Magnetic moments of NdCo2GaAl2 (Cmcm)

The starting structure is that of EuNi2Ga3 (Cmcm), with Eu replaced by Nd, Ni replaced by Co, and the Ga on one of its sites replaced by Al.

Method
VASP relaxed the atoms and the lattice in PBE, with PBE PAW potentials (Al, Co, Ga_d, Nd_3), a 520 eV cutoff, Gaussian smearing of 0.1 eV and 5×5×5 k-points along the computed cell's own vectors. The spins are collinear and spin–orbit coupling is left out, so no moment has an orbital part. An atom's moment is the part within a sphere round it, so the atoms' moments needn't add up to the cell's.

Computing times, on virtual CPUs of a shared server
Method | k-points | Work | Runs | Total CPU time
PBE (VASP) | 5×5×5 | 1 cell of 12 atoms, relaxed | 7 | 2.7 h
A total includes any relaxation, mostly from another method's geometry, and further runs for band edges, spin states, other properties or references, whose cells and meshes can differ.

The 4f electrons of Nd are frozen in the core, as in Nd³⁺, so no computed moment includes theirs. By Hund's rules the free ion has 3.27 μB, from spin and orbit together, and a crystal's field can lower that. The PBE formation energy is against the pure elements, each relaxed by the same method, and has no fitted corrections. In a test on known compounds, such values lay typically 0.05 eV per atom from measured enthalpies, and over 0.18 in one case of ten. It doesn't show whether the crystal is stable against other compounds.

Structure
The crystal is orthorhombic, Cmcm (No. 63), with a = 9.814 Å, b = 7.720 Å, c = 5.257 Å. These and the sites are of the conventional cell, and the computed one has 12 atoms.

Element | Site | Position | Spin moment in PBE, without the 4f electrons of Nd (μB)
Al | 8g | 0.1935, 0.2778, 1/4 | 0.00
Co | 8e | 0.2058, 0, 0 | 0.00
Ga | 4c | 0, 0.0515, 1/4 | 0.00
Nd | 4c | 0, 0.6523, 1/4 | 0.00

Results
Net spin moment of the 12-atom cell, without the 4f electrons of Nd: PBE gives 0.00 μB
Formation energy: PBE gives −0.471 eV/atom
Volume: PBE gives 16.60 Å³ per atom

In PBE the state given has no atom with a moment of 0.1 μB or more, and no gap or one of under 0.1 eV. Its spins started with sizes of 2.5 μB on Co. The crystal was first relaxed from a start with parallel spins, and two other patterns of signs were then tried at that geometry. Both ended with much the same moments as the first. An order that wasn't tried may lie lower. The relaxation kept the symmetry of the atoms and their starting spins. Any distortions of under 0.02 Å were then averaged out.